Relaxed structures: Ca2CuO2Cl2

In Ca2CuO2Cl2, every Ca atom was replaced by Mg, Sr or Ba. Each began in the structure of Ca2CuO2Cl2, and the atoms and the lattice relaxed within its symmetry.

Ca2CuO2Cl2 (I4/mmm), relaxed in r2SCAN (VASP):
{"group": "I4/mmm", "cell": {"a": 3.85, "c": 15.196}, "sites": [["Ca", "4e", 0, 0, 0.3966], ["Cl", "4e", 0, 0, 0.1816], ["Cu", "2a", 0, 0, 0], ["O", "4c", 0, 0.5, 0]]}

Mg2CuO2Cl2 (I4/mmm), unstable to distortion according to a learned potential, relaxed in r2SCAN (VASP):
{"group": "I4/mmm", "cell": {"a": 3.692, "c": 15.898}, "sites": [["Cl", "4e", 0, 0, 0.1685], ["Cu", "2a", 0, 0, 0], ["Mg", "4e", 0, 0, 0.4142], ["O", "4c", 0, 0.5, 0]]}

Mg2CuO2Cl2 (I4/mmm), unstable to distortion according to a learned potential, relaxed in PBEsol (VASP):
{"group": "I4/mmm", "cell": {"a": 3.698, "c": 15.042}, "sites": [["Cl", "4e", 0, 0, 0.1761], ["Cu", "2a", 0, 0, 0], ["Mg", "4e", 0, 0, 0.4086], ["O", "4c", 0, 0.5, 0]]}

Ba2CuO2Cl2 (I4/mmm), relaxed in PBEsol (VASP):
{"group": "I4/mmm", "cell": {"a": 4.054, "c": 16.398}, "sites": [["Ba", "4e", 0, 0, 0.3895], ["Cl", "4e", 0, 0, 0.184], ["Cu", "2a", 0, 0, 0], ["O", "4c", 0, 0.5, 0]]}

Sr2CuO2Cl2 (I4/mmm), held on the lattice of Ca2CuO2Cl2, relaxed in r2SCAN (VASP):
{"group": "I4/mmm", "cell": {"a": 3.851, "c": 15.167}, "sites": [["Cl", "4e", 0, 0, 0.1864], ["Cu", "2a", 0, 0, 0], ["O", "4c", 0, 0.5, 0], ["Sr", "4e", 0, 0, 0.3896]]}

Sr2CuO2Cl2 (I4/mmm), held on the lattice of Ca2CuO2Cl2, relaxed in PBEsol (VASP):
{"group": "I4/mmm", "cell": {"a": 3.83, "c": 14.89}, "sites": [["Cl", "4e", 0, 0, 0.187], ["Cu", "2a", 0, 0, 0], ["O", "4c", 0, 0.5, 0], ["Sr", "4e", 0, 0, 0.3888]]}
